Relaxed structures: C

Films of C with (10-11) faces were cut to different thicknesses. Hydrogen caps every broken bond. The in-plane lattice was held at the bulk's, and all atoms relaxed.

The (10-11) surface of C (R-3), 3.9 Å film, hydrogen-capped, relaxed in r2SCAN (VASP):
16
Lattice="3.8882 0.0006 0 -1.3024 3.6636 0 0 0 18.3283" pbc="T T F"
H -0.175 3.658 6.61
H 2.807 0.838 7.032
H 1.504 2.758 7.166
C 0.735 0.002 7.62
C 1.866 3.664 7.624
C 0.919 1.291 8.527
C -0.238 2.415 8.556
C 2.354 1.63 9.15
C 2.858 0.247 9.179
C 0.406 0.585 9.802
C 0.259 3.125 9.773
C 0.589 1.874 10.708
C 2.044 1.877 10.704
H 2.406 2.783 11.162
H 2.405 1.039 11.297
H 0.197 1.882 11.719

The (10-11) surface of C (R-3), 3.9 Å film, hydrogen-capped, relaxed in PBEsol (Quantum ESPRESSO):
16
Lattice="3.8664 -0.0001 0 -1.2958 3.6428 0 0 0 18.3283" pbc="T T F"
H -0.168 3.637 6.6
H 2.776 0.848 7.035
H 1.485 2.721 7.169
C 0.735 0.003 7.626
C 1.85 3.641 7.633
C 0.915 1.288 8.525
C -0.238 2.399 8.554
C 2.34 1.627 9.148
C 2.842 0.238 9.181
C 0.401 0.577 9.803
C 0.258 3.109 9.774
C 0.581 1.862 10.703
C 2.036 1.867 10.695
H 2.401 2.787 11.16
H 2.406 1.018 11.293
H 0.188 1.871 11.728

The (10-11) surface of C (R-3), 7.1 Å film, hydrogen-capped, relaxed in r2SCAN (VASP):
24
Lattice="3.8882 0.0006 0 -1.3024 3.6636 0 0 0 21.4758" pbc="T T F"
H -0.174 3.656 6.6
H 2.811 0.843 7.019
H 1.502 2.762 7.158
C 0.736 0 7.61
C 3.17 0.005 7.613
C 0.921 1.293 8.521
C -0.237 2.407 8.545
C 2.859 0.244 9.164
C 2.359 1.63 9.15
C 0.41 0.579 9.786
C 0.258 3.114 9.754
C 0.577 1.858 10.736
C 2.051 1.865 10.74
C 2.369 0.61 11.722
C 2.217 3.144 11.69
C 0.268 2.093 12.326
C -0.232 3.479 12.312
C 2.864 1.316 12.931
C 1.706 2.43 12.954
C 0.76 0.055 13.862
C 3.194 0.059 13.865
H 1.126 0.961 14.318
H -0.184 2.88 14.456
H 2.801 0.067 14.876

The (10-11) surface of C (R-3), 10.2 Å film, hydrogen-capped, relaxed in r2SCAN (VASP):
32
Lattice="3.8882 0.0006 0 -1.3024 3.6636 0 0 0 24.6233" pbc="T T F"
H -0.172 3.658 6.59
H 2.812 0.844 7.009
H 1.503 2.764 7.148
C 0.737 0.002 7.601
C 3.17 0.006 7.603
C 0.922 1.294 8.512
C -0.236 2.409 8.535
C 2.36 1.631 9.14
C 2.86 0.245 9.153
C 0.26 3.115 9.744
C 0.41 0.581 9.777
C 0.577 1.861 10.726
C 2.052 1.865 10.73
C 2.37 0.602 11.712
C 2.22 3.146 11.684
C 0.27 2.09 12.311
C -0.227 3.479 12.313
C 2.863 1.304 12.912
C 1.711 2.424 12.939
C 0.767 0.045 13.897
C 3.181 0.041 13.894
C 0.934 1.325 14.846
C -0.217 2.454 14.88
C 2.873 0.275 15.483
C 2.373 1.661 15.47
C 0.423 0.611 16.112
C 0.279 3.16 16.088
C 0.608 1.904 17.023
C 2.063 1.901 17.02
H 2.428 2.806 17.476
H 2.421 1.062 17.614
H 0.215 1.912 18.033

The (10-11) surface of C (R-3), 10.2 Å film, hydrogen-capped, relaxed in PBEsol (Quantum ESPRESSO):
32
Lattice="3.8664 -0.0001 0 -1.2958 3.6428 0 0 0 24.6233" pbc="T T F"
H -0.167 3.634 6.6
H 2.779 0.851 7.032
H 1.482 2.724 7.169
C 0.735 0 7.625
C 3.146 0.001 7.632
C 0.916 1.288 8.529
C -0.239 2.391 8.553
C 2.842 0.234 9.174
C 2.343 1.626 9.157
C 0.403 0.571 9.799
C 0.257 3.097 9.765
C 0.566 1.848 10.738
C 2.046 1.853 10.737
C 2.355 0.596 11.709
C 2.209 3.131 11.681
C 0.269 2.071 12.313
C -0.227 3.466 12.311
C 2.848 1.298 12.915
C 1.699 2.407 12.942
C 0.771 0.047 13.885
C 3.157 0.041 13.886
C 0.933 1.324 14.825
C -0.216 2.44 14.858
C 2.361 1.661 15.449
C 2.86 0.269 15.466
C 0.421 0.606 16.094
C 0.28 3.147 16.071
C 0.602 1.895 16.998
C 2.057 1.893 16.992
H 2.425 2.814 17.454
H 2.424 1.043 17.591
H 0.208 1.903 18.023

The (10-11) surface of C (R-3), 13.4 Å film, hydrogen-capped, relaxed in r2SCAN (VASP):
40
Lattice="3.8882 0.0006 0 -1.3024 3.6636 0 0 0 27.7708" pbc="T T F"
H -0.171 3.659 6.58
H 2.813 0.846 6.999
H 1.504 2.765 7.138
C 0.738 0.003 7.591
C 3.171 0.007 7.593
C 0.923 1.296 8.502
C -0.235 2.41 8.525
C 2.861 0.247 9.143
C 2.361 1.633 9.13
C 0.261 3.117 9.734
C 0.411 0.582 9.767
C 0.578 1.862 10.716
C 2.053 1.866 10.72
C 2.371 0.604 11.702
C 2.22 3.147 11.675
C 0.27 2.091 12.3
C -0.226 3.48 12.302
C 2.864 1.306 12.902
C 1.712 2.426 12.929
C 0.769 0.044 13.887
C 3.182 0.045 13.884
C 0.937 1.327 14.841
C -0.216 2.447 14.869
C 2.874 0.272 15.468
C 2.378 1.661 15.47
C 0.428 0.605 16.096
C 0.277 3.149 16.069
C 0.595 1.886 17.051
C 2.07 1.89 17.055
C 2.388 0.636 18.037
C 2.237 3.17 18.004
C 0.287 2.12 18.641
C -0.213 3.506 18.627
C 2.883 1.342 19.245
C 1.726 2.457 19.269
C 0.779 0.082 20.177
C 3.212 0.086 20.18
H 1.144 0.988 20.633
H -0.165 2.907 20.772
H 2.819 0.094 21.191
